Relaxed structures: Ga2SeTe2

Films of Ga2SeTe2 with (010) faces were cut to different thicknesses. Each has the bulk's composition, and bare surfaces. Indices refer to the conventional cell of the ordered crystal (Cc). The in-plane lattice was held at the bulk's, and all atoms relaxed.

Ga2SeTe2 (Cc), relaxed in HSE06:
{"group": "Cc", "cell": {"a": 12.504, "b": 7.111, "c": 7.981, "beta": 120.74}, "sites": [["Ga", "4a", 0.1554, 0.3944, 0.4969], ["Ga", "4a", 0.4991, 0.4436, 0.5016], ["Se", "4a", 0.1951, 0.0893, 0.63], ["Te", "4a", 0.0175, 0.4153, 0.1107], ["Te", "4a", 0.3568, 0.3937, 0.1169]]}

Ga2SeTe2 (Cc), relaxed in PBEsol:
{"group": "Cc", "cell": {"a": 12.211, "b": 7.007, "c": 7.887, "beta": 120.88}, "sites": [["Ga", "4a", 0, 0.0563, 0.0003], ["Ga", "4a", 0.1552, 0.3969, 0.4985], ["Se", "4a", 0.2028, 0.0877, 0.6356], ["Te", "4a", 0.0098, 0.4178, 0.1089], ["Te", "4a", 0.3559, 0.3801, 0.1128]]}

The (010) surface of Ga2SeTe2 (Cc), 7.0 Å film, relaxed in HSE06:
20
Lattice="10.864 0.0456 0 -1.2008 7.8902 0 0 0 18.1836" pbc="T T F"
Te 10.19 0.793 6.226
Te 5.863 5.996 6.636
Se 3.053 3.165 7.223
Ga 8.849 2.59 7.325
Te 10.02 4.912 7.371
Ga 5.498 0.231 7.465
Ga 8.098 6.766 7.79
Se 2.241 7.124 8.103
Ga 4.869 4.147 8.215
Te 6.783 2.168 8.808
Te 1.351 2.145 9.376
Ga -0.563 4.124 9.968
Se 7.673 7.147 10.081
Ga 2.666 6.743 10.394
Ga 0.066 0.208 10.718
Te 4.588 4.889 10.813
Ga 3.417 2.567 10.859
Se 8.485 3.188 10.961
Te 0.431 5.973 11.547
Te 4.758 0.77 11.958

The (010) surface of Ga2SeTe2 (Cc), 7.0 Å film, relaxed in PBEsol:
20
Lattice="10.6047 -0.0003 0 -1.205 7.7949 0 0 0 18.1836" pbc="T T F"
Te 10.005 0.77 6.279
Te 5.681 5.811 6.604
Se 2.907 3.164 7.217
Ga 8.613 2.586 7.285
Ga 5.325 0.211 7.416
Te 9.836 4.877 7.374
Ga 7.855 6.644 7.807
Se 2.044 7.003 8.102
Ga 4.809 4.005 8.273
Te 6.672 2.065 8.922
Te 1.369 2.065 9.261
Ga -0.493 4.005 9.911
Se 7.347 7.003 10.082
Ga 2.553 6.644 10.377
Ga 0.023 0.212 10.768
Te 4.533 4.877 10.81
Ga 3.31 2.586 10.899
Se 8.209 3.164 10.967
Te 0.379 5.811 11.579
Te 4.702 0.771 11.905

The (010) surface of Ga2SeTe2 (Cc), 7.0 Å film, relaxed in r2SCAN:
20
Lattice="10.8302 0.0288 0 -1.2092 7.879 0 0 0 18.1836" pbc="T T F"
Te 10.171 0.775 6.21
Te 5.847 5.938 6.633
Se 2.969 3.224 7.221
Ga 8.817 2.576 7.281
Ga 5.505 0.192 7.422
Te 10.001 4.889 7.368
Ga 8.078 6.737 7.788
Se 2.224 7.153 8.119
Ga 4.835 4.103 8.218
Te 6.756 2.143 8.777
Te 1.341 2.129 9.407
Ga -0.58 4.089 9.966
Se 7.639 7.167 10.064
Ga 2.662 6.723 10.396
Ga 0.09 0.178 10.762
Te 4.586 4.874 10.815
Ga 3.402 2.561 10.902
Se 8.384 3.238 10.962
Te 0.432 5.923 11.551
Te 4.756 0.761 11.973

The (010) surface of Ga2SeTe2 (Cc), 10.5 Å film, relaxed in HSE06:
30
Lattice="10.864 0.0456 0 -1.2008 7.8902 0 0 0 21.687" pbc="T T F"
Se 2.745 3.1 6.768
Te 6.059 6.046 6.823
Te 10.326 0.697 7.308
Ga 5.767 0.123 7.464
Te 6.218 2.548 7.552
Te 9.971 4.646 7.762
Ga 3.762 4.818 7.764
Se 2.441 7.023 7.894
Ga 8.666 2.355 8.319
Ga 8.213 6.475 8.456
Te 1.505 1.988 9.877
Ga -0.174 4.085 10.253
Te 4.686 4.894 10.329
Ga 2.858 6.792 10.311
Se 7.957 7.099 10.828
Se 8.557 3.154 10.859
Ga 0.427 0.14 11.434
Te 5.287 0.949 11.358
Ga 3.458 2.847 11.376
Te 0.904 5.933 11.81
Ga 8.813 2.53 13.231
Ga 8.065 6.3 13.368
Se 3.042 3.078 13.793
Te 10.571 0.7 13.925
Ga 4.362 0.873 13.923
Te 5.618 6.493 14.135
Ga 5.167 4.068 14.223
Te 9.726 4.642 14.379
Te 6.66 2.101 14.864
Se 2.145 7.045 14.919

The (010) surface of Ga2SeTe2 (Cc), 10.5 Å film, relaxed in PBEsol:
30
Lattice="10.6047 -0.0003 0 -1.205 7.7949 0 0 0 21.687" pbc="T T F"
Te 5.874 5.945 6.822
Se 2.525 3.042 6.933
Te 10.07 0.623 7.331
Ga 5.58 0.1 7.526
Te 5.986 2.533 7.599
Te 9.792 4.528 7.733
Ga 3.63 4.78 7.866
Se 2.249 6.919 7.975
Ga 8.437 2.294 8.381
Ga 8.015 6.288 8.513
Te 1.531 1.882 9.715
Ga -0.079 4.028 10.24
Te 4.681 4.873 10.35
Ga 2.786 6.714 10.388
Se 8.333 3.106 10.836
Se 7.73 7.003 10.851
Te 5.283 0.976 11.337
Ga 3.389 2.817 11.299
Ga 0.523 0.13 11.447
Te 0.928 5.779 11.972
Ga 8.617 2.39 13.175
Ga 7.835 6.191 13.306
Se 2.852 3.022 13.712
Ga 4.233 0.883 13.821
Te 10.395 0.631 13.954
Te 5.383 6.431 14.088
Ga 4.977 3.998 14.161
Te 9.468 4.52 14.356
Se 1.922 6.939 14.755
Te 6.477 2.048 14.866

The (010) surface of Ga2SeTe2 (Cc), 10.5 Å film, relaxed in r2SCAN:
30
Lattice="10.8302 0.0288 0 -1.2092 7.879 0 0 0 21.687" pbc="T T F"
Se 2.718 3.096 6.763
Te 6.028 6.026 6.803
Te 10.301 0.682 7.289
Ga 5.741 0.102 7.458
Te 6.188 2.522 7.556
Te 9.946 4.63 7.751
Ga 3.733 4.812 7.764
Se 2.403 7.011 7.891
Ga 8.642 2.34 8.313
Ga 8.184 6.456 8.451
Te 1.507 1.972 9.869
Ga -0.173 4.069 10.247
Te 4.677 4.886 10.325
Ga 2.841 6.782 10.308
Se 7.915 7.072 10.824
Se 8.519 3.132 10.863
Ga 0.432 0.129 11.44
Te 5.281 0.947 11.362
Ga 3.446 2.843 11.379
Te 0.902 5.912 11.818
Ga 8.788 2.517 13.236
Ga 8.037 6.279 13.374
Se 3.007 3.071 13.796
Te 10.551 0.691 13.936
Ga 4.338 0.873 13.923
Te 5.583 6.462 14.131
Ga 5.137 4.042 14.229
Te 9.697 4.621 14.398
Te 6.633 2.087 14.884
Se 2.114 7.035 14.924

The (010) surface of Ga2SeTe2 (Cc), 14.0 Å film, relaxed in HSE06:
40
Lattice="10.864 0.0456 0 -1.2008 7.8902 0 0 0 25.1905" pbc="T T F"
Te 10.544 0.514 6.322
Te 5.96 5.938 6.524
Se 3.004 2.85 6.749
Ga 5.738 0.032 7.289
Te 6.415 2.398 7.539
Ga 3.784 4.7 7.713
Ga 8.928 1.84 7.797
Te 9.937 4.462 7.837
Ga 8.298 6.559 7.788
Se 2.433 6.919 7.853
Se 7.722 7.881 9.812
Te 1.369 2.184 10.029
Te 4.577 4.844 10.315
Ga 2.763 6.742 10.28
Ga -0.51 4.063 10.392
Ga 0.035 0.24 11.173
Te 5.136 0.925 11.44
Se 8.272 3.522 11.353
Ga 3.351 2.894 11.62
Te 0.578 6.141 11.621
Ga 8.783 2.917 13.57
Te 6.01 6.164 13.569
Te 10.568 0.948 13.75
Se 2.84 3.499 13.837
Ga 5.467 0.262 14.017
Ga 4.922 4.085 14.798
Te 10.009 4.867 14.875
Ga 8.196 6.765 14.911
Te 6.801 2.207 15.161
Se 2.29 7.858 15.378
Se 7.865 6.942 17.337
Ga 3.496 1.817 17.394
Te 4.505 4.439 17.353
Ga 2.866 6.537 17.402
Ga 9.216 4.723 17.478
Te 0.983 2.376 17.651
Ga 0.306 0.009 17.901
Se 8.436 2.873 18.442
Te 0.528 5.915 18.666
Te 5.112 0.491 18.868

The (010) surface of Ga2SeTe2 (Cc), 14.0 Å film, relaxed in PBEsol:
40
Lattice="10.6047 -0.0003 0 -1.205 7.7949 0 0 0 25.1905" pbc="T T F"
Te 10.348 0.531 6.514
Te 5.78 5.851 6.57
Se 2.887 2.699 6.924
Ga 5.53 0.018 7.361
Te 6.174 2.387 7.697
Ga 3.64 4.643 7.78
Te 9.709 4.406 7.928
Ga 8.066 6.469 7.937
Se 2.218 6.786 7.878
Ga 8.688 1.794 8.013
Te 1.362 2.092 9.948
Se 7.436 7.729 9.967
Te 4.538 4.806 10.324
Ga 2.673 6.661 10.303
Ga -0.474 3.983 10.469
Ga 0.066 0.234 11.275
Te 5.129 0.942 11.351
Se 8.027 3.382 11.39
Ga 3.288 2.837 11.575
Te 0.59 6.026 11.769
Te 5.892 6.026 13.422
Ga 8.591 2.836 13.616
Te 10.432 0.942 13.839
Se 2.725 3.383 13.8
Ga 5.369 0.234 13.915
Ga 4.828 3.983 14.722
Te 9.84 4.805 14.866
Ga 7.975 6.661 14.887
Te 6.665 2.091 15.242
Se 2.133 7.729 15.224
Ga 3.386 1.794 17.178
Te 4.407 4.406 17.262
Ga 2.764 6.469 17.253
Se 7.52 6.786 17.313
Ga 8.943 4.643 17.41
Te 0.872 2.387 17.493
Ga 0.228 0.018 17.829
Se 8.189 2.699 18.267
Te 0.477 5.852 18.62
Te 5.046 0.531 18.676

The (010) surface of Ga2SeTe2 (Cc), 14.0 Å film, relaxed in r2SCAN:
40
Lattice="10.8302 0.0288 0 -1.2092 7.879 0 0 0 25.1905" pbc="T T F"
Te 10.527 0.507 6.365
Te 5.926 5.919 6.522
Se 2.947 2.855 6.744
Ga 4.502 7.893 7.299
Te 6.387 2.374 7.582
Ga 3.742 4.697 7.708
Ga 8.905 1.823 7.845
Te 9.906 4.45 7.841
Ga 8.256 6.536 7.818
Se 2.386 6.916 7.85
Se 7.672 7.829 9.855
Te 1.371 2.16 10.027
Te 4.564 4.835 10.301
Ga 2.749 6.737 10.275
Ga -0.498 4.051 10.394
Ga 0.041 0.224 11.195
Te 5.145 0.929 11.425
Se 8.246 3.507 11.355
Ga 3.346 2.885 11.62
Te 0.585 6.121 11.641
Te 6.001 6.135 13.549
Ga 8.761 2.899 13.57
Te 10.56 0.944 13.766
Se 2.831 3.493 13.835
Ga 5.456 0.238 13.996
Ga 4.917 4.066 14.797
Te 9.979 4.85 14.889
Ga 8.164 6.751 14.916
Te 6.786 2.175 15.163
Se 2.257 7.815 15.336
Ga 3.49 1.809 17.345
Te 4.491 4.435 17.35
Se 7.801 6.93 17.341
Ga 2.841 6.522 17.373
Ga 9.157 4.711 17.482
Te 0.972 2.36 17.609
Ga -0.913 7.878 17.891
Se 8.362 2.87 18.447
Te 0.511 5.904 18.668
Te 5.111 0.493 18.825
